Relaxed structures: Bi2TeSeS

In Bi2TeSeS, every Bi atom was replaced by P or Sb. Each began in the structure of Bi2TeSeS, and the atoms and the lattice relaxed within its symmetry.

Bi2TeSeS (C2/m), relaxed in rev-vdW-DF2 (VASP):
{"group": "C2/m", "cell": {"a": 19.83, "b": 4.199, "c": 7.253, "beta": 98.17}, "sites": [["Bi", "4i", 0.1583, 0.5, 0.0508], ["Bi", "4i", 0.1604, 0, 0.5454], ["S", "4i", 0.2487, 0.5, 0.7502], ["Se", "4i", 0.0794, 0.5, 0.3523], ["Te", "4i", 0.0657, 0, 0.8436]]}

Bi2TeSeS (C2/m), relaxed in PBEsol+D3(BJ) (SIESTA):
{"group": "C2/m", "cell": {"a": 18.839, "b": 4.141, "c": 7.143, "beta": 98.16}, "sites": [["Bi", "4i", 0.1555, 0.5, 0.0513], ["Bi", "4i", 0.1584, 0, 0.5456], ["S", "4i", 0.2482, 0.5, 0.7526], ["Se", "4i", 0.0713, 0.5, 0.355], ["Te", "4i", 0.0587, 0, 0.8403]]}

P2TeSeS (C2/m), unstable to distortion according to a learned potential, relaxed in PBEsol+D3(BJ) (SIESTA) (doubtful: it relaxed to a cell whose proportions differ from the given one's by over 8%):
{"group": "C2/m", "cell": {"a": 17.733, "b": 3.626, "c": 6.273, "beta": 98.08}, "sites": [["P", "4i", 0.1659, 0.5, 0.0567], ["P", "4i", 0.1701, 0, 0.5478], ["S", "4i", 0.2491, 0.5, 0.7474], ["Se", "4i", 0.0879, 0.5, 0.3543], ["Te", "4i", 0.0738, 0, 0.8447]]}

Sb2TeSeS (C2/m), relaxed in PBEsol+D3(BJ) (SIESTA):
{"group": "C2/m", "cell": {"a": 18.587, "b": 4.035, "c": 6.959, "beta": 98.1}, "sites": [["S", "4i", 0.2482, 0.5, 0.7521], ["Sb", "4i", 0.1578, 0.5, 0.0521], ["Sb", "4i", 0.1606, 0, 0.5464], ["Se", "4i", 0.0737, 0.5, 0.3551], ["Te", "4i", 0.0609, 0, 0.8412]]}
